Relaxed structures: Ge3Si3N8

One point defect at a time was put into Ge3Si3N8: N vacancy (next to 2 Ge and 1 Si); Ge vacancy; Si-on-Ge antisite. The perfect cell has 28 atoms. Its lattice was held, and the atoms relaxed.

A neutral N vacancy (next to 2 Ge and 1 Si) in Ge3Si3N8 (P-6), 28-atom cell, relaxed in PBEsol (VASP):
27
Lattice="0 0 5.9882 7.8334 0 0 -3.9167 6.7839 0" pbc="T T T"
Si 5.221 1.14 0.975
Si 2.299 1.645 0.975
N 3.946 2.289 0.975
Si 4.182 4.012 0.975
N 2.627 4.764 0.975
N -1.477 6.694 0.975
Ge -0.326 2.667 2.372
N 5.316 0.257 2.465
N 1.501 2.099 2.46
N -0.009 4.512 2.486
N 4.98 4.452 2.468
Ge 1.683 5.179 2.476
Ge -1.431 5.651 2.475
Si 5.299 1.202 3.969
Si 2.275 1.643 3.969
N -1.093 2.135 3.969
N 3.914 2.258 3.969
Si 4.19 3.976 3.969
N 2.64 4.761 3.969
N -1.514 6.69 3.969
N 5.316 0.257 5.473
N 1.501 2.099 5.478
N -0.009 4.512 5.452
N 4.98 4.452 5.47
Ge 1.683 5.179 5.462
Ge -1.431 5.651 5.463
Ge -0.326 2.667 5.566
